Crystal record: MgZn3Zr4Rh4 (I4mm)

This crystal was modelled from MgZrRh (P4/nmm) by replacing 75% of the Mg by Zn in an ordered pattern.

We optimised the atoms and lattice with plane-wave r2SCAN, keeping the symmetry. For comparison we relaxed it with the hybrid HSE06, PBEsol and the machine-learned potential MACE-MPA-0.

Computing times, on virtual CPUs of a shared AMD EPYC server
Method | k-points | One run
r2SCAN | 6×6×6 | 88 s on 1 CPU
PBEsol | 6×6×6 | 49 s on 1 CPU
r2SCAN+rVV10 | 6×6×6 | 59 s on 1 CPU
HSE06 | 6×6×6 | 80 s on 8 CPUs
HSEsol | 6×6×6 | 80 s on 8 CPUs
MACE-MPA-0 | n/a | under 1 s on 1 CPU
One run is the wall time to compute the 12-atom cell from scratch, at fixed geometry with those k-points, plus any analysis of its bands, orbitals and charges, which differs between methods.

HSE06 tends to make a metal's bands too wide and its moments too large, so a GGA is often nearer to measurement. The density of states is a broadened average over interpolated bands, and can be 20% or more from the value at the Fermi level itself.

{"space_group": "I4mm (No. 107)", "abc_angstrom": [4.615, 4.615, 18.787], "angles": [90, 90, 90], "sites": [["Zn", "4b", 0, 0.5, 0.2875], ["Zn", "2a", 0, 0, 0.7157], ["Mg", "2a", 0, 0, 0.214], ["Zr", "4b", 0, 0.5, 0.4434], ["Zr", "2a", 0, 0, 0.5569], ["Zr", "2a", 0, 0, 0.0537], ["Rh", "4b", 0, 0.5, 0.1358], ["Rh", "2a", 0, 0, 0.3636], ["Rh", "2a", 0, 0, 0.8627]]}

At 0 K, r2SCAN finds no imaginary vibration at the zone centre.

Property | r2SCAN | HSE06 | PBEsol | MACE-MPA-0
Formation energy (eV/atom) | −0.538 | −0.630 | −0.506 | −0.525
Volume per atom (Å³) | 16.67 | 16.69 | 16.31 | 17.00
Bulk modulus (GPa) | n/a | n/a | 138 | 125
Density of states within 0.4 eV of E_F (states/eV per atom) | 0.59 | 0.45 | 0.61 | n/a
Shear modulus (GPa) | n/a | n/a | 60 | 51
Debye temperature from elasticity (K) | n/a | n/a | 350 | 324

It has no band gap in r2SCAN, and the states at the Fermi level are mainly Zr d and Rh d. It has none in HSE06 or HSEsol either.